Relaxed structures: BaCo2ZrO6

In BaCo2ZrO6, every Ba atom was replaced by Ca, Sr or Pb. Each began in the structure of BaCo2ZrO6, and the atoms and the lattice relaxed within its symmetry.

PbCo2ZrO6 (P4/mmm), held on the lattice of BaCo2ZrO6, spin-polarized, relaxed in PBEsol (VASP):
{"group": "P4/mmm", "cell": {"a": 3.703, "c": 7.559}, "sites": [["Co", "2h", 0.5, 0.5, 0.2468], ["O", "1c", 0.5, 0.5, 0], ["O", "1d", 0.5, 0.5, 0.5], ["O", "4i", 0, 0.5, 0.2008], ["Pb", "1b", 0, 0, 0.5], ["Zr", "1a", 0, 0, 0]]}
